Relaxed structures: Zr2TiMoC4

In Zr2TiMoC4, one C atom in 16 (next to 3 Mo and 3 Zr) was replaced by B, P or Ge. All runs used one cell of 32 atoms, in which the atoms and the lattice relaxed.

Zr2TiMoC4 (R3m), relaxed in r2SCAN+SOC:
{"group": "R3m", "cell": {"a": 3.202, "c": 31.291}, "sites": [["C", "3a", 0, 0, 0.0056], ["C", "3a", 0, 0, 0.2503], ["C", "3a", 0, 0, 0.4948], ["C", "3a", 0, 0, 0.7501], ["Mo", "3a", 0, 0, 0.3779], ["Ti", "3a", 0, 0, 0.122], ["Zr", "3a", 0, 0, 0.6274], ["Zr", "3a", 0, 0, 0.8719]]}

Zr2TiMoC4 (R3m), relaxed in HSE06:
{"group": "R3m", "cell": {"a": 3.182, "c": 31.122}, "sites": [["C", "3a", 0, 0, 0.2499], ["C", "3a", 0, 0, 0.5054], ["C", "3a", 0, 0, 0.7497], ["C", "3a", 0, 0, 0.9943], ["Mo", "3a", 0, 0, 0.6222], ["Ti", "3a", 0, 0, 0.8781], ["Zr", "3a", 0, 0, 0.128], ["Zr", "3a", 0, 0, 0.3725]]}

Zr2TiMoC4 (R3m), relaxed in HSE12s:
{"group": "R3m", "cell": {"a": 3.177, "c": 31.08}, "sites": [["C", "3a", 0, 0, 0.0058], ["C", "3a", 0, 0, 0.2503], ["C", "3a", 0, 0, 0.4945], ["C", "3a", 0, 0, 0.7501], ["Mo", "3a", 0, 0, 0.3778], ["Ti", "3a", 0, 0, 0.122], ["Zr", "3a", 0, 0, 0.6276], ["Zr", "3a", 0, 0, 0.872]]}

B substituting for C (next to 3 Mo and 3 Zr) in Zr2TiMoC4 (R3m), 1 in 16, relaxed in r2SCAN:
{"group": "R3m", "cell": {"a": 6.412, "c": 31.38}, "sites": [["B", "3a", 0, 0, 0.5065], ["C", "3a", 0, 0, 0.2506], ["C", "3a", 0, 0, 0.7496], ["C", "3a", 0, 0, 0.9946], ["C", "9b", 0, 0.5, 0.9947], ["C", "9b", 0.0004, 0.5002, 0.5055], ["C", "9b", 0.0009, 0.5004, 0.75], ["C", "9b", 0.167, 0.334, 0.5835], ["Mo", "3a", 0, 0, 0.8779], ["Mo", "9b", 0.0035, 0.5017, 0.8785], ["Ti", "3a", 0, 0, 0.6219], ["Ti", "9b", 0.0011, 0.5005, 0.6222], ["Zr", "3a", 0, 0, 0.1274], ["Zr", "3a", 0, 0, 0.372], ["Zr", "9b", 0.1668, 0.3336, 0.7052], ["Zr", "9b", 0.1681, 0.3362, 0.4602]]}

B substituting for C (next to 3 Mo and 3 Zr) in Zr2TiMoC4 (R3m), 1 in 16, relaxed in PBEsol:
{"group": "R3m", "cell": {"a": 6.358, "c": 31.153}, "sites": [["B", "3a", 0, 0, 0.4934], ["C", "3a", 0, 0, 0.0056], ["C", "3a", 0, 0, 0.2504], ["C", "3a", 0, 0, 0.7492], ["C", "9b", 0.0001, 0.5, 0.0055], ["C", "9b", 0.0007, 0.5003, 0.7499], ["C", "9b", 0.1667, 0.3335, 0.8278], ["C", "9b", 0.167, 0.334, 0.5834], ["Mo", "3a", 0, 0, 0.122], ["Mo", "9b", 0.1693, 0.3387, 0.4547], ["Ti", "3a", 0, 0, 0.3781], ["Ti", "9b", 0.1672, 0.3344, 0.711], ["Zr", "3a", 0, 0, 0.6279], ["Zr", "3a", 0, 0, 0.8726], ["Zr", "9b", 0.0003, 0.5002, 0.6282], ["Zr", "9b", 0.0032, 0.5016, 0.8732]]}

B substituting for C (next to 3 Mo and 3 Zr) in Zr2TiMoC4 (R3m), 1 in 16, relaxed in r2SCAN+SOC:
{"group": "R3m", "cell": {"a": 6.412, "c": 31.377}, "sites": [["B", "3a", 0, 0, 0.0065], ["C", "3a", 0, 0, 0.2496], ["C", "3a", 0, 0, 0.4946], ["C", "3a", 0, 0, 0.7506], ["C", "9b", 0, 0.5, 0.4947], ["C", "9b", 0.0004, 0.5002, 0.0055], ["C", "9b", 0.0009, 0.5004, 0.25], ["C", "9b", 0.167, 0.3339, 0.0835], ["Mo", "3a", 0, 0, 0.3779], ["Mo", "9b", 0.0035, 0.5017, 0.3785], ["Ti", "3a", 0, 0, 0.1219], ["Ti", "9b", 0.0011, 0.5005, 0.1222], ["Zr", "3a", 0, 0, 0.6274], ["Zr", "3a", 0, 0, 0.872], ["Zr", "9b", 0.1668, 0.3336, 0.2052], ["Zr", "9b", 0.1681, 0.3362, 0.9602]]}

B substituting for C (next to 3 Mo and 3 Zr) in Zr2TiMoC4 (R3m), 1 in 16, relaxed in HSE06:
{"group": "R3m", "cell": {"a": 6.373, "c": 31.207}, "sites": [["B", "3a", 0, 0, 0.4934], ["C", "3a", 0, 0, 0.0055], ["C", "3a", 0, 0, 0.2504], ["C", "3a", 0, 0, 0.7492], ["C", "9b", 0.0008, 0.5004, 0.7499], ["C", "9b", 0.1667, 0.3333, 0.3387], ["C", "9b", 0.1668, 0.3336, 0.8278], ["C", "9b", 0.1671, 0.3342, 0.5834], ["Mo", "3a", 0, 0, 0.1221], ["Mo", "9b", 0.1691, 0.3382, 0.4549], ["Ti", "3a", 0, 0, 0.3783], ["Ti", "9b", 0.1672, 0.3345, 0.7112], ["Zr", "3a", 0, 0, 0.628], ["Zr", "3a", 0, 0, 0.8725], ["Zr", "9b", 0.0002, 0.5001, 0.6281], ["Zr", "9b", 0.003, 0.5015, 0.873]]}

B substituting for C (next to 3 Mo and 3 Zr) in Zr2TiMoC4 (R3m), 1 in 16, relaxed in HSE12s:
{"group": "R3m", "cell": {"a": 6.363, "c": 31.172}, "sites": [["B", "3a", 0, 0, 0.0066], ["C", "3a", 0, 0, 0.2496], ["C", "3a", 0, 0, 0.4944], ["C", "3a", 0, 0, 0.7507], ["C", "9b", 0.0002, 0.5001, 0.0057], ["C", "9b", 0.0009, 0.5004, 0.25], ["C", "9b", 0.1667, 0.3334, 0.8278], ["C", "9b", 0.1671, 0.3342, 0.0835], ["Mo", "3a", 0, 0, 0.3779], ["Mo", "9b", 0.0048, 0.5024, 0.3784], ["Ti", "3a", 0, 0, 0.1218], ["Ti", "9b", 0.0012, 0.5006, 0.1222], ["Zr", "3a", 0, 0, 0.6275], ["Zr", "3a", 0, 0, 0.8721], ["Zr", "9b", 0.1668, 0.3336, 0.2052], ["Zr", "9b", 0.1682, 0.3363, 0.9604]]}

P substituting for C (next to 3 Mo and 3 Zr) in Zr2TiMoC4 (R3m), 1 in 16, relaxed in r2SCAN (doubtful: the cell, or its vacuum, may be too small for this result):
{"group": "R3m", "cell": {"a": 6.494, "c": 31.423}, "sites": [["C", "3a", 0, 0, 0.2565], ["C", "3a", 0, 0, 0.7493], ["C", "3a", 0, 0, 0.9955], ["C", "9b", 0.1672, 0.3345, 0.3283], ["C", "9b", 0.1674, 0.3348, 0.083], ["C", "9b", 0.1702, 0.3405, 0.8375], ["C", "9b", 0.1712, 0.3424, 0.5831], ["Mo", "3a", 0, 0, 0.8828], ["Mo", "9b", 0.053, 0.5265, 0.878], ["P", "3a", 0, 0, 0.5122], ["Ti", "3a", 0, 0, 0.6188], ["Ti", "9b", 0.1689, 0.3377, 0.9566], ["Zr", "3a", 0, 0, 0.1241], ["Zr", "3a", 0, 0, 0.3725], ["Zr", "9b", 0.0006, 0.5003, 0.3705], ["Zr", "9b", 0.171, 0.3421, 0.4591]]}

P substituting for C (next to 3 Mo and 3 Zr) in Zr2TiMoC4 (R3m), 1 in 16, relaxed in PBEsol (doubtful: the cell, or its vacuum, may be too small for this result):
{"group": "R3m", "cell": {"a": 6.438, "c": 31.154}, "sites": [["C", "3a", 0, 0, 0.2431], ["C", "3a", 0, 0, 0.5051], ["C", "3a", 0, 0, 0.7509], ["C", "9b", 0.0013, 0.5007, 0.7504], ["C", "9b", 0.0016, 0.5008, 0.5053], ["C", "9b", 0.0053, 0.5026, 0.9956], ["C", "9b", 0.0055, 0.5027, 0.2506], ["Mo", "3a", 0, 0, 0.6187], ["Mo", "9b", 0.1918, 0.3835, 0.9545], ["P", "3a", 0, 0, 0.9878], ["Ti", "3a", 0, 0, 0.8807], ["Ti", "9b", 0.0029, 0.5014, 0.8769], ["Zr", "3a", 0, 0, 0.1278], ["Zr", "3a", 0, 0, 0.375], ["Zr", "9b", 0.0087, 0.5044, 0.3743], ["Zr", "9b", 0.1668, 0.3336, 0.4627]]}

P substituting for C (next to 3 Mo and 3 Zr) in Zr2TiMoC4 (R3m), 1 in 16, relaxed in r2SCAN+SOC (doubtful: the cell, or its vacuum, may be too small for this result):
{"group": "R3m", "cell": {"a": 6.494, "c": 31.423}, "sites": [["C", "3a", 0, 0, 0.0045], ["C", "3a", 0, 0, 0.2507], ["C", "3a", 0, 0, 0.7435], ["C", "9b", 0.0012, 0.5006, 0.0051], ["C", "9b", 0.0015, 0.5007, 0.2504], ["C", "9b", 0.0071, 0.5036, 0.4958], ["C", "9b", 0.009, 0.5045, 0.7503], ["Mo", "3a", 0, 0, 0.1172], ["Mo", "9b", 0.1932, 0.3864, 0.4553], ["P", "3a", 0, 0, 0.4878], ["Ti", "3a", 0, 0, 0.3812], ["Ti", "9b", 0.0044, 0.5022, 0.3767], ["Zr", "3a", 0, 0, 0.6275], ["Zr", "3a", 0, 0, 0.8759], ["Zr", "9b", 0.0088, 0.5044, 0.8742], ["Zr", "9b", 0.167, 0.334, 0.9628]]}

P substituting for C (next to 3 Mo and 3 Zr) in Zr2TiMoC4 (R3m), 1 in 16, relaxed in HSE06 (doubtful: the cell, or its vacuum, may be too small for this result):
{"group": "R3m", "cell": {"a": 6.457, "c": 31.229}, "sites": [["C", "3a", 0, 0, 0.2567], ["C", "3a", 0, 0, 0.7494], ["C", "3a", 0, 0, 0.9953], ["C", "9b", 0.1673, 0.3347, 0.3281], ["C", "9b", 0.1674, 0.3348, 0.083], ["C", "9b", 0.1702, 0.3403, 0.8376], ["C", "9b", 0.1707, 0.3414, 0.5829], ["Mo", "3a", 0, 0, 0.8823], ["Mo", "9b", 0.0536, 0.5268, 0.8782], ["P", "3a", 0, 0, 0.5127], ["Ti", "3a", 0, 0, 0.6187], ["Ti", "9b", 0.1685, 0.337, 0.9564], ["Zr", "3a", 0, 0, 0.1243], ["Zr", "3a", 0, 0, 0.3724], ["Zr", "9b", 0.0007, 0.5003, 0.3705], ["Zr", "9b", 0.1709, 0.3418, 0.4593]]}

P substituting for C (next to 3 Mo and 3 Zr) in Zr2TiMoC4 (R3m), 1 in 16, relaxed in HSE12s (doubtful: the cell, or its vacuum, may be too small for this result):
{"group": "R3m", "cell": {"a": 6.448, "c": 31.199}, "sites": [["C", "3a", 0, 0, 0.2434], ["C", "3a", 0, 0, 0.5048], ["C", "3a", 0, 0, 0.7506], ["C", "9b", 0.0015, 0.5007, 0.5054], ["C", "9b", 0.0015, 0.5008, 0.7504], ["C", "9b", 0.0071, 0.5036, 0.9957], ["C", "9b", 0.0087, 0.5044, 0.2504], ["Mo", "3a", 0, 0, 0.6174], ["Mo", "9b", 0.1939, 0.3878, 0.9553], ["P", "3a", 0, 0, 0.9871], ["Ti", "3a", 0, 0, 0.8812], ["Ti", "9b", 0.0038, 0.5019, 0.8768], ["Zr", "3a", 0, 0, 0.1275], ["Zr", "3a", 0, 0, 0.3759], ["Zr", "9b", 0.0084, 0.5042, 0.374], ["Zr", "9b", 0.167, 0.3341, 0.4628]]}

Ge substituting for C (next to 3 Mo and 3 Zr) in Zr2TiMoC4 (R3m), 1 in 16, relaxed in r2SCAN (doubtful: the cell, or its vacuum, may be too small for this result):
{"group": "R3m", "cell": {"a": 6.524, "c": 31.413}, "sites": [["C", "3a", 0, 0, 0.0046], ["C", "3a", 0, 0, 0.251], ["C", "3a", 0, 0, 0.7425], ["C", "9b", 0.0007, 0.5004, 0.2506], ["C", "9b", 0.0012, 0.5006, 0.0051], ["C", "9b", 0.009, 0.5045, 0.4956], ["C", "9b", 0.0093, 0.5047, 0.7505], ["Ge", "3a", 0, 0, 0.487], ["Mo", "3a", 0, 0, 0.1167], ["Mo", "9b", 0.1958, 0.3915, 0.4548], ["Ti", "3a", 0, 0, 0.3814], ["Ti", "9b", 0.0049, 0.5025, 0.3766], ["Zr", "3a", 0, 0, 0.6275], ["Zr", "3a", 0, 0, 0.876], ["Zr", "9b", 0.0103, 0.5052, 0.8748], ["Zr", "9b", 0.1669, 0.3337, 0.963]]}

Ge substituting for C (next to 3 Mo and 3 Zr) in Zr2TiMoC4 (R3m), 1 in 16, relaxed in PBEsol (doubtful: the cell, or its vacuum, may be too small for this result):
{"group": "R3m", "cell": {"a": 6.466, "c": 31.137}, "sites": [["C", "3a", 0, 0, 0.2421], ["C", "3a", 0, 0, 0.5051], ["C", "3a", 0, 0, 0.7513], ["C", "9b", 0.0008, 0.5004, 0.7506], ["C", "9b", 0.0018, 0.5009, 0.5053], ["C", "9b", 0.0053, 0.5027, 0.2509], ["C", "9b", 0.007, 0.5035, 0.9953], ["Ge", "3a", 0, 0, 0.9874], ["Mo", "3a", 0, 0, 0.6184], ["Mo", "9b", 0.1941, 0.3882, 0.9538], ["Ti", "3a", 0, 0, 0.8809], ["Ti", "9b", 0.0025, 0.5013, 0.8768], ["Zr", "3a", 0, 0, 0.1279], ["Zr", "3a", 0, 0, 0.3751], ["Zr", "9b", 0.0109, 0.5054, 0.375], ["Zr", "9b", "1/6", "1/3", 0.463]]}

Ge substituting for C (next to 3 Mo and 3 Zr) in Zr2TiMoC4 (R3m), 1 in 16, relaxed in r2SCAN+SOC (doubtful: the cell, or its vacuum, may be too small for this result):
{"group": "R3m", "cell": {"a": 6.524, "c": 31.412}, "sites": [["C", "3a", 0, 0, 0.2425], ["C", "3a", 0, 0, 0.5046], ["C", "3a", 0, 0, 0.751], ["C", "9b", 0.0007, 0.5004, 0.7506], ["C", "9b", 0.0012, 0.5006, 0.5051], ["C", "9b", 0.009, 0.5045, 0.9956], ["C", "9b", 0.0093, 0.5047, 0.2505], ["Ge", "3a", 0, 0, 0.9869], ["Mo", "3a", 0, 0, 0.6167], ["Mo", "9b", 0.1958, 0.3916, 0.9549], ["Ti", "3a", 0, 0, 0.8814], ["Ti", "9b", 0.0049, 0.5025, 0.8766], ["Zr", "3a", 0, 0, 0.1275], ["Zr", "3a", 0, 0, 0.3761], ["Zr", "9b", 0.0103, 0.5052, 0.3748], ["Zr", "9b", 0.1669, 0.3337, 0.463]]}

Ge substituting for C (next to 3 Mo and 3 Zr) in Zr2TiMoC4 (R3m), 1 in 16, relaxed in HSE06 (doubtful: the cell, or its vacuum, may be too small for this result):
{"group": "R3m", "cell": {"a": 6.486, "c": 31.243}, "sites": [["C", "3a", 0, 0, 0.2577], ["C", "3a", 0, 0, 0.7489], ["C", "3a", 0, 0, 0.9951], ["C", "9b", 0.167, 0.3339, 0.0827], ["C", "9b", 0.1674, 0.3348, 0.3281], ["C", "9b", 0.1709, 0.3418, 0.5826], ["C", "9b", 0.1711, 0.3421, 0.8378], ["Ge", "3a", 0, 0, 0.5135], ["Mo", "3a", 0, 0, 0.8828], ["Mo", "9b", 0.059, 0.5295, 0.8786], ["Ti", "3a", 0, 0, 0.6186], ["Ti", "9b", 0.1688, 0.3375, 0.9566], ["Zr", "3a", 0, 0, 0.1241], ["Zr", "3a", 0, 0, 0.3724], ["Zr", "9b", 0.0005, 0.5002, 0.3704], ["Zr", "9b", 0.1717, 0.3434, 0.4588]]}

Ge substituting for C (next to 3 Mo and 3 Zr) in Zr2TiMoC4 (R3m), 1 in 16, relaxed in HSE12s (doubtful: the cell, or its vacuum, may be too small for this result):
{"group": "R3m", "cell": {"a": 6.478, "c": 31.208}, "sites": [["C", "3a", 0, 0, 0.2576], ["C", "3a", 0, 0, 0.749], ["C", "3a", 0, 0, 0.9951], ["C", "9b", 0.167, 0.3339, 0.0826], ["C", "9b", 0.1675, 0.3349, 0.3279], ["C", "9b", 0.1711, 0.3423, 0.8378], ["C", "9b", 0.1714, 0.3427, 0.5826], ["Ge", "3a", 0, 0, 0.5139], ["Mo", "3a", 0, 0, 0.8832], ["Mo", "9b", 0.0603, 0.5301, 0.8784], ["Ti", "3a", 0, 0, 0.6187], ["Ti", "9b", 0.1689, 0.3378, 0.9567], ["Zr", "3a", 0, 0, 0.1238], ["Zr", "3a", 0, 0, 0.3725], ["Zr", "9b", 0.0005, 0.5003, 0.3705], ["Zr", "9b", 0.1716, 0.3433, 0.4589]]}
